Relaxed structures: NdAuSn

In NdAuSn, every Sn atom was replaced by Al, Cd or Pb. Each began in the structure of NdAuSn, and the atoms and the lattice relaxed within its symmetry.

NdAuSn (P63mc), spin-polarized, relaxed in PBEsol (VASP):
{"group": "P6_3mc", "cell": {"a": 4.702, "c": 7.572}, "sites": [["Au", "2b", "1/3", "2/3", 0.0542], ["Nd", "2a", 0, 0, 0.2491], ["Sn", "2b", "1/3", "2/3", 0.4707]]}

NdAuPb (P63mc), held on the lattice of NdAuSn, spin-polarized, relaxed in PBEsol (VASP):
{"group": "P6_3mc", "cell": {"a": 4.702, "c": 7.573}, "sites": [["Au", "2b", "1/3", "2/3", 0.0589], ["Nd", "2a", 0, 0, 0.248], ["Pb", "2b", "1/3", "2/3", 0.4672]]}
